Relaxed structures: WIrO4

The amount of Sb in WIrO4 was varied, by putting it in place of one Ir atom in cells of 48 and 24 atoms. In each cell the atoms and the lattice relaxed.

Sb substituting for Ir in WIrO4 (I41md), 12.5% Sb, relaxed in r2SCAN:
{"group": "Fmm2", "cell": {"a": 13.027, "b": 13.036, "c": 12.706}, "sites": [["Ir", "4a", 0, 0, 0.6256], ["Ir", "8b", 0.25, 0.25, 0.3752], ["Ir", "8c", 0, 0.2466, 0.4992], ["Ir", "8d", 0.2478, 0, 0.7521], ["O", "8c", 0, 0.151, 0.3685], ["O", "8c", 0, 0.1523, 0.8734], ["O", "8c", 0, 0.154, 0.6293], ["O", "8c", 0, 0.1635, 0.1285], ["O", "8d", 0.0943, 0, 0.7527], ["O", "8d", 0.0967, 0, 0.4986], ["O", "8d", 0.0984, 0, 0.2652], ["O", "8d", 0.0997, 0, 0.9877], ["O", "16e", 0.152, 0.2483, 0.7461], ["O", "16e", 0.1556, 0.2482, 0.5044], ["O", "16e", 0.2479, 0.097, 0.1219], ["O", "16e", 0.2494, 0.0951, 0.3804], ["Sb", "4a", 0, 0, 0.1239], ["W", "4a", 0, 0, 0.374], ["W", "4a", 0, 0, 0.8697], ["W", "8b", 0.25, 0.25, 0.1215], ["W", "8c", 0, 0.2439, 0.7492], ["W", "8d", 0.2464, 0, 0.4965]]}

Sb substituting for Ir in WIrO4 (I41md), 12.5% Sb, relaxed in PBE:
{"group": "Fmm2", "cell": {"a": 13.192, "b": 13.203, "c": 12.712}, "sites": [["Ir", "4a", 0, 0, 0.6257], ["Ir", "8b", 0.25, 0.25, 0.3754], ["Ir", "8c", 0, 0.2463, 0.499], ["Ir", "8d", 0.2479, 0, 0.7526], ["O", "8c", 0, 0.1512, 0.3677], ["O", "8c", 0, 0.1521, 0.8729], ["O", "8c", 0, 0.1532, 0.6297], ["O", "8c", 0, 0.1647, 0.1289], ["O", "8d", 0.0953, 0, 0.7529], ["O", "8d", 0.0963, 0, 0.4982], ["O", "8d", 0.0998, 0, 0.2669], ["O", "8d", 0.101, 0, 0.9844], ["O", "16e", 0.1523, 0.2479, 0.7457], ["O", "16e", 0.155, 0.2483, 0.5047], ["O", "16e", 0.248, 0.0966, 0.1215], ["O", "16e", 0.2485, 0.0962, 0.3809], ["Sb", "4a", 0, 0, 0.1236], ["W", "4a", 0, 0, 0.3745], ["W", "4a", 0, 0, 0.8696], ["W", "8b", 0.25, 0.25, 0.1222], ["W", "8c", 0, 0.2443, 0.7502], ["W", "8d", 0.2465, 0, 0.4968]]}

Sb substituting for Ir in WIrO4 (I41md), 25% Sb, relaxed in r2SCAN:
24
Lattice="0 0 6.3763 0 6.5723 0 -6.5492 0 0" pbc="T T T"
Ir 0 0 0.043
W -3.275 3.286 0.034
O -4.556 0 0.171
O -1.993 0 0.171
O -3.275 1.985 1.528
O -3.275 4.588 1.528
W -3.275 0 1.578
Ir 0 3.286 1.586
O 0 1.258 1.663
O 0 5.315 1.663
O -4.58 0 3.056
O -1.97 0 3.056
W 0 0 3.135
O -5.318 3.286 3.237
Ir -3.275 3.286 3.172
O -1.231 3.286 3.237
O 0 1.269 4.738
W 0 3.286 4.734
O 0 5.304 4.738
Sb -3.275 0 4.806
O -3.275 2.12 4.831
O -3.275 4.453 4.831
O -5.261 3.286 6.302
O -1.288 3.286 6.302

Sb substituting for Ir in WIrO4 (I41md), 25% Sb, relaxed in PBE:
24
Lattice="0 0 6.3837 0 6.665 0 -6.6345 0 0" pbc="T T T"
W -3.317 3.332 0.041
Ir 0 0 0.054
O -4.632 0 0.184
O -2.002 0 0.184
O -3.317 2.007 1.522
O -3.317 4.658 1.522
W -3.317 0 1.572
Ir 0 3.332 1.594
O 0 1.293 1.673
O 0 5.372 1.673
O -4.651 0 3.032
O -1.983 0 3.032
W 0 0 3.135
O -5.383 3.332 3.249
Ir -3.317 3.332 3.17
O -1.252 3.332 3.249
O 0 1.28 4.739
O 0 5.385 4.739
Sb -3.317 0 4.8
O -3.317 2.167 4.839
W 0 3.332 4.751
O -3.317 4.498 4.839
O -5.334 3.332 6.314
O -1.301 3.332 6.314
